Relaxed structures: V2Mo5

Films of V2Mo5 were cut with (001) or (100) faces. Each has the bulk's composition, and bare surfaces. Indices refer to the conventional cell of the ordered crystal (C2/m). On the cubic axes of the simpler crystal in which V and Mo aren't told apart, (001) is of the type {310} and (100) is of the type {210}. The in-plane lattice was held at the bulk's, and all atoms relaxed.

The (001) surface of V2Mo5 (C2/m), 13.6 Å film, relaxed in r2SCAN:
14
Lattice="3.1046 0 0 -1.5523 4.8985 0 0 0 25.6736" pbc="T T F"
Mo 0 1.812 6.622
V 1.552 0.08 7.459
Mo 1.552 2.938 8.388
Mo 0 0.986 9.429
Mo 0 3.914 10.389
V 1.552 1.954 11.385
Mo 0 0.001 12.359
Mo 0 2.916 13.315
V 1.552 0.963 14.289
Mo 1.552 3.901 15.285
Mo 0 1.932 16.245
Mo 0 4.878 17.286
V 1.552 2.838 18.215
Mo 0 1.106 19.051

The (001) surface of V2Mo5 (C2/m), 13.6 Å film, relaxed in PBEsol:
14
Lattice="3.0826 0 0 -1.5413 4.8673 0 0 0 25.6736" pbc="T T F"
Mo 0 1.807 6.666
V 1.541 0.077 7.494
Mo 1.541 2.922 8.42
Mo 0 0.977 9.449
Mo 0 3.884 10.409
V 1.541 1.939 11.395
Mo 0 0.004 12.363
Mo 0 2.895 13.311
V 1.541 0.959 14.279
Mo 1.541 3.882 15.265
Mo 0 1.922 16.225
Mo 0 4.844 17.254
V 1.541 2.822 18.179
Mo 0 1.092 19.008

The (100) surface of V2Mo5 (C2/m), 9.6 Å film, relaxed in r2SCAN:
14
Lattice="3.1046 0 0 0 6.9291 0 0 0 21.9531" pbc="T T F"
Mo 0 5.406 6.68
Mo 1.552 3.481 7.219
V 0 1.506 7.906
Mo 1.552 6.238 8.529
V 0 4.161 9.285
Mo 1.552 2.09 9.905
Mo 0 0.021 10.631
Mo 1.552 4.844 11.322
Mo 0 2.775 12.048
V 1.552 0.704 12.668
Mo 0 5.556 13.425
V 1.552 3.359 14.047
Mo 0 1.385 14.734
Mo 1.552 6.388 15.273

The (100) surface of V2Mo5 (C2/m), 9.6 Å film, relaxed in PBEsol:
14
Lattice="3.0826 0 0 0 6.883 0 0 0 21.9531" pbc="T T F"
Mo 0 5.374 6.708
Mo 1.541 3.447 7.242
V 0 1.485 7.914
Mo 1.541 6.197 8.551
V 0 4.128 9.29
Mo 1.541 2.075 9.914
Mo 0 0.021 10.633
Mo 1.541 4.812 11.32
Mo 0 2.758 12.039
V 1.541 0.705 12.664
Mo 0 5.519 13.402
V 1.541 3.348 14.039
Mo 0 1.386 14.711
Mo 1.541 6.342 15.245
